Computed properties of NbZrGeO6 (P3m1)

NbZrGeO6 was derived from HfZrTiO6 (P3m1; itself made from HfO2 by substitution) by replacing Hf by Nb, then replacing Ti by Ge.

How was it computed?
We optimised the atoms and lattice with plane-wave PBE in VASP, keeping the symmetry. For comparison we relaxed it with the machine-learned potential MACE-MPA-0.

Computing times, on virtual CPUs of a shared server
Method | k-points | One run
PBE (VASP) | 11×11×4 | 3.1 min on 1 CPU
MS2 (VASP) | 11×11×4 | 5 min on 2 CPUs
MACE-MPA-0 | n/a | under 1 s on 1 CPU
One run is the wall time to compute the 9-atom cell from scratch, at fixed geometry with those k-points, plus any analysis of its bands, orbitals and charges, which differs between methods.

A machine-learned potential finds that this structure, once disturbed, distorts and gains at least 184 meV per atom. The density of states is a broadened average over interpolated bands, and can be 20% or more from the value at the Fermi level itself.

What does the calculation predict?
Property | PBE | MACE-MPA-0
Formation energy (eV/atom) | −2.310 | −2.438
Volume per atom (Å³) | 11.24 | 11.71
Density of states at E_F (states/eV per atom) | 0.31 | n/a

It has no band gap in PBE, and the states at the Fermi level are mainly O p and Ge s.

What is known of its stability?
At 0 K, MACE-MPA-0 finds it unstable, with imaginary vibration at the zone centre (down to 25i cm⁻¹).

Where are the atoms?
data_NbZrGeO6
_symmetry_space_group_name_H-M 'P3m1'
_symmetry_Int_Tables_number 156
_cell_length_a 3.558
_cell_length_b 3.558
_cell_length_c 9.228
_cell_angle_alpha 90
_cell_angle_beta 90
_cell_angle_gamma 120
loop_
_atom_site_label
_atom_site_fract_x
_atom_site_fract_y
_atom_site_fract_z
O1 0 0 0.7497
O2 0.6667 0.3333 0.9215
O3 0.6667 0.3333 0.3708
O4 0.3333 0.6667 0.5477
O5 0.3333 0.6667 0.0883
O6 0 0 0.2522
Ge1 0.6667 0.3333 0.7049
Zr1 0 0 0.0185
Nb1 0.3333 0.6667 0.3463